Li2Ni4AsP3 (Amm2)

This crystal was derived from LiNi2P2 (I4/mmm) by replacing 25% of the P by As in an ordered pattern.

Method
We optimised the atoms and lattice with plane-wave PBEsol in our DFT code, keeping the symmetry. For comparison we relaxed it with the machine-learned potential PET-OMat-S and SOGGA11 (VASP).

Computing times, on virtual CPUs of a shared Intel Xeon server
Method | k-points | One run
PBEsol (our DFT code) | 10×10×8 | 3.2 min on 1 CPU
SOGGA11 (VASP) | 10×10×8 | not given
r2SCAN (our DFT code) | 10×10×8 | 3.7 min on 1 CPU
PET-OMat-S | n/a | under 1 s on 1 CPU
PBEsol+DMFT (w2dynamics) | 8×8×6 | not given
One run is the wall time to compute the 10-atom cell from scratch, at fixed geometry with those k-points, plus any analysis of its bands, orbitals and charges, which differs between methods. DMFT's k-points and times are for primitive cells, which can have fewer atoms, and one run covers its bands and all the iterations of its loop.

The properties listed below are for a state with no moment on Ni. The formation energy's elemental references include orthorhombic P. SOGGA11 is a GGA of the Minnesota family, which keeps the gradient expansion to second order and was otherwise fitted to molecules. The density of states is a broadened average over interpolated bands, and can be 20% or more from the value at the Fermi level itself.

Structure
The crystal is orthorhombic (Amm2). Its primitive cell in POSCAR format:
Li2Ni4AsP3
1.0
-1.8686 -1.8686 -4.628
1.8686 1.8686 -4.628
3.8129 -3.8129 0
Li As P Ni
2 1 3 4
Direct
0.9945 0.9945 0
0.4983 0.4983 0.5
0.6164 0.6164 0
0.1207 0.1207 0.5
0.8845 0.8845 0.5
0.3701 0.3701 0
0.0071 0.5006 0.2597
0.5006 0.0071 0.7403
0.5006 0.0071 0.2597
0.0071 0.5006 0.7403

Stability
At 0 K, PBEsol finds no imaginary vibration at the zone centre. Its PBEsol energy of mixing from LiNi2P2 and LiNi2As2 in the I4/mmm structure is +8 meV/atom.

Properties
Property | PBEsol | PET-OMat-S | SOGGA11
Formation energy (eV/atom) | −0.587 | −0.547 | −0.632
Volume per atom (Å³) | 13.19 | 13.63 | 13.85
Bulk modulus (GPa) | 123 | 113 | n/a
Density of states within 0.4 eV of E_F (states/eV per atom) | 0.52 | n/a | 0.58
Shear modulus (GPa) | 36 | 33 | n/a
Debye temperature from elasticity (K) | 374 | 360 | n/a

It has no band gap in PBEsol. Dynamical mean-field theory (PBEsol+DMFT in w2dynamics; U = 8.5 eV and J = 0.93 eV on Ni d; a static U of 2 eV on As p and 2 eV on P p) describes the paramagnet at 600 K. Such results depend on U and J, and some true Mott insulators stay metals. The paramagnet is a Fermi liquid. It has a mass enhancement of 1.2 and no large unscreened d moment.